Relaxed structures: Ba2YNbO6

A uniaxial stress strained Ba2YNbO6 along [111]. Positive strain is tensile. The atoms and the rest of the lattice relaxed, so that the only stress is the imposed one.

Ba2YNbO6 (Fm-3m), -1.5% uniaxial strain along [111], relaxed in PBEsol:
{"group": "R-3m", "cell": {"a": 5.974, "c": 14.346}, "sites": [["Ba", "6c", 0, 0, 0.2509], ["Nb", "3b", 0, 0, 0.5], ["O", "18h", 0.0192, 0.5096, 0.2462], ["Y", "3a", 0, 0, 0]]}

Ba2YNbO6 (Fm-3m), -3% uniaxial strain along [111], relaxed in PBEsol:
{"group": "R-3m", "cell": {"a": 6.001, "c": 14.128}, "sites": [["Ba", "6c", 0, 0, 0.2514], ["Nb", "3b", 0, 0, 0.5], ["O", "18h", 0.0202, 0.5101, 0.2468], ["Y", "3a", 0, 0, 0]]}

Ba2YNbO6 (Fm-3m), -4.5% uniaxial strain along [111], relaxed in PBEsol:
{"group": "R-3m", "cell": {"a": 6.03, "c": 13.909}, "sites": [["Ba", "6c", 0, 0, 0.2516], ["Nb", "3b", 0, 0, 0.5], ["O", "18h", 0.0211, 0.5105, 0.2474], ["Y", "3a", 0, 0, 0]]}

Ba2YNbO6 (Fm-3m), -4.5% uniaxial strain along [111], other dimensions held, relaxed in PBEsol:
{"group": "R-3m", "cell": {"a": 5.946, "c": 13.909}, "sites": [["Ba", "6c", 0, 0, 0.2509], ["Nb", "3b", 0, 0, 0.5], ["O", "18h", 0.0195, 0.5098, 0.2471], ["Y", "3a", 0, 0, 0]]}
